TaCuGa2 (P4/mmm)

The starting structure is a calculated one from the Alexandria database (agm001203410).

Structure relaxed by r2SCAN in our DFT code. Relaxed separately: the hybrid HSE06 (our DFT code).

Computing times, on virtual CPUs of a shared AMD EPYC server
Method | k-points | One run
r2SCAN (our DFT code) | 10×10×10 | 29 s on 1 CPU
r2SCAN+D3(BJ)-ATM (our DFT code) | 10×10×10 | 26 s on 1 CPU
r2SCAN-L (VASP) | 10×10×10 | not given
HSE06 (our DFT code) | 8×8×8 | 33 s on 4 CPUs
One run is the wall time to compute the 4-atom cell from scratch, at fixed geometry with those k-points, plus any analysis of its bands, orbitals and charges, which differs between methods.

The plasma energy is the unscreened one, from the bands' slopes on the Fermi surface, which was sampled on a fine grid of its own, and not on the k-mesh. It is not the plasmon's energy, which is shifted by transitions between bands. Among metals that have been measured, Drude fits to optical data mostly come within 10% of such values for simple and noble metals. They are up to about 40% lower for transition metals and their compounds, and lower still for strongly correlated ones. The mean over directions is a root mean square. Spin-orbit coupling can matter with Ta: in tests on metals with 5d elements, it lowered the plasma energy by 5% typically and 17% at most. The resistivity is only the part that phonons cause in a perfect, ordered crystal, by the Boltzmann equation with harmonic phonons and no thermal expansion. In tests, half of 74 compounds measured 1.1 to 2 times r2SCAN's value, or 1.2 to 2.1 times PBEsol's, in part from their defects. A quarter measured more, carbides often several times as much, and a few about a third less than was computed. Spin-orbit coupling is left out, and can matter with Ta: in tests with Ta, W, Re, Ir and Pt, leaving it out put the resistivity 4 to 36% low. The mean over directions is the inverse of the mean conductivity, and is near a polycrystal's value. HSE06 tends to make a metal's bands too wide and its moments too large, so a GGA is often nearer to measurement.

The crystal is tetragonal (P4/mmm). Its primitive cell in extended XYZ format, in Å:
4
Lattice="3.9257 0 0 0 3.9257 0 0 0 3.7785" pbc="T T T"
Cu 1.963 1.963 0
Ga 0 1.963 1.889
Ga 1.963 0 1.889
Ta 0 0 0

At 0 K, r2SCAN finds no imaginary vibration in a supercell of 144 atoms.

Formation energy (eV/atom): r2SCAN gives −0.200, HSE06 gives −0.237
Volume per atom (Å³): r2SCAN gives 14.56, HSE06 gives 14.73
Resistivity from phonons at 300 K (mean over directions), in μΩ cm: r2SCAN gives 8.2
Drude plasma energy (mean over directions), in eV: r2SCAN gives 5.41

It has no band gap in r2SCAN. It has none in HSE06 either. Local-orbital BLYP in the program SIESTA disagrees on the formation energy, giving −0.015 eV/atom.